PbCdSiTe4 (R3m)

This crystal was modelled from PbCdSnTe4 (R3m; itself made from MnBi2Te4 by substitution) by replacing Sn by Si.

Method
PBEsol: plane-wave DFT (VASP), gave the structure
SevenNet-l3i5: machine-learned potential, relaxed for itself
LAK: meta-GGA DFT (VASP), at the PBEsol geometry

Computing times, on virtual CPUs of a shared server
Method | k-points | One run
PBEsol (VASP) | 10×10×10 | 2.7 min on 2 CPUs
LAK (VASP) | 10×10×10 | 7 min on 4 CPUs
SevenNet-l3i5 | n/a | under 1 s on 1 CPU
One run is the wall time to compute the 7-atom cell from scratch, at fixed geometry with those k-points, plus any analysis of its bands, orbitals and charges, which differs between methods.

A machine-learned potential finds that this structure, once disturbed, distorts and gains at least 30 meV per atom. The density of states is a broadened average over interpolated bands, and can be 20% or more from the value at the Fermi level itself.

Properties
Property | Method and value
Formation energy (eV/atom) | PBEsol gives −0.086, SevenNet-l3i5 gives −0.114
Volume per atom (Å³) | PBEsol gives 27.96, SevenNet-l3i5 gives 30.50
Bulk modulus (GPa) | SevenNet-l3i5 gives 36
Density of states at E_F (states/eV per atom) | PBEsol gives 0.55, LAK gives 0.47

It has no band gap in PBEsol, and the states at the Fermi level are mainly Te p.

Stability
At 0 K, SevenNet-l3i5 finds no imaginary vibration in a supercell of 28 atoms.

Structure
The crystal is trigonal, R3m (No. 160, hexagonal axes), with a = 4.219 Å, c = 38.091 Å. Its sites are Cd 3a (0, 0, 0.4322); Si 3a (0, 0, 0.5681); Te 3a (0, 0, 0.8653), 3a (0, 0, 0.1396), 3a (0, 0, 0.7182), 3a (0, 0, 0.2775); Pb 3a (0, 0, 0.9991).